Relaxed structures: YRu3Si2

Biaxial strain was applied to YRu3Si2 in the (0001) plane. Positive strain is tensile. Indices refer to the conventional cell of the ordered crystal (P6/mmm). The atoms and the rest of the lattice relaxed, so that the only stress is the imposed one.

YRu3Si2 (P6/mmm), -1% biaxial strain in the (0001) plane, relaxed in PBEsol (VASP):
{"group": "P6/mmm", "cell": {"a": 5.436, "c": 3.651}, "sites": [["Ru", "3g", 0, 0.5, 0.5], ["Si", "2c", "1/3", "2/3", 0], ["Y", "1a", 0, 0, 0]]}

YRu3Si2 (P6/mmm), -2% biaxial strain in the (0001) plane, relaxed in PBEsol (VASP):
{"group": "P6/mmm", "cell": {"a": 5.381, "c": 3.695}, "sites": [["Ru", "3g", 0, 0.5, 0.5], ["Si", "2c", "1/3", "2/3", 0], ["Y", "1a", 0, 0, 0]]}

YRu3Si2 (P6/mmm), -3% biaxial strain in the (0001) plane, relaxed in PBEsol (VASP):
{"group": "P6/mmm", "cell": {"a": 5.326, "c": 3.733}, "sites": [["Ru", "3g", 0, 0.5, 0.5], ["Si", "2c", "1/3", "2/3", 0], ["Y", "1a", 0, 0, 0]]}

YRu3Si2 (P6/mmm), -3% biaxial strain in the (0001) plane, other dimensions held, relaxed in PBEsol (VASP):
{"group": "P6/mmm", "cell": {"a": 5.326, "c": 3.611}, "sites": [["Ru", "3g", 0, 0.5, 0.5], ["Si", "2c", "1/3", "2/3", 0], ["Y", "1a", 0, 0, 0]]}
